Relaxed structures: MgCo3O4

A uniaxial stress strained MgCo3O4 along [010]. Positive strain is tensile. Indices refer to the conventional cell of the ordered crystal (P2/m). On the cubic axes of the simpler crystal in which Co and Mg aren't told apart, [010] is of the type <110>. The atoms and the rest of the lattice relaxed, so that the only stress is the imposed one.

MgCo3O4 (P2/m), -1.2% uniaxial strain along [010], spin-polarized, relaxed in PBEsol:
{"group": "P2/m", "cell": {"a": 3.044, "b": 2.828, "c": 8.299, "beta": 95.22}, "sites": [["Co", "1c", 0, 0, 0.5], ["Co", "2n", 0.4315, 0.5, 0.7405], ["Mg", "1a", 0, 0, 0], ["O", "1e", 0.5, 0.5, 0], ["O", "1h", 0.5, 0.5, 0.5], ["O", "2m", 0.0595, 0, 0.2516]]}

MgCo3O4 (P2/m), -2.4% uniaxial strain along [010], spin-polarized, relaxed in PBEsol:
{"group": "P2/m", "cell": {"a": 3.06, "b": 2.794, "c": 8.312, "beta": 95.27}, "sites": [["Co", "1c", 0, 0, 0.5], ["Co", "2n", 0.4316, 0.5, 0.7404], ["Mg", "1a", 0, 0, 0], ["O", "1e", 0.5, 0.5, 0], ["O", "1h", 0.5, 0.5, 0.5], ["O", "2m", 0.06, 0, 0.2515]]}

MgCo3O4 (P2/m), -3.6% uniaxial strain along [010], spin-polarized, relaxed in PBEsol:
{"group": "P2/m", "cell": {"a": 3.076, "b": 2.76, "c": 8.325, "beta": 95.36}, "sites": [["Co", "1c", 0, 0, 0.5], ["Co", "2n", 0.431, 0.5, 0.7405], ["Mg", "1a", 0, 0, 0], ["O", "1e", 0.5, 0.5, 0], ["O", "1h", 0.5, 0.5, 0.5], ["O", "2m", 0.061, 0, 0.2513]]}

MgCo3O4 (P2/m), -3.6% uniaxial strain along [010], other dimensions held, spin-polarized, relaxed in PBEsol:
{"group": "P2/m", "cell": {"a": 3.028, "b": 2.76, "c": 8.285, "beta": 95.17}, "sites": [["Co", "1c", 0, 0, 0.5], ["Co", "2n", 0.4299, 0.5, 0.7407], ["Mg", "1a", 0, 0, 0], ["O", "1e", 0.5, 0.5, 0], ["O", "1h", 0.5, 0.5, 0.5], ["O", "2m", 0.0631, 0, 0.2509]]}
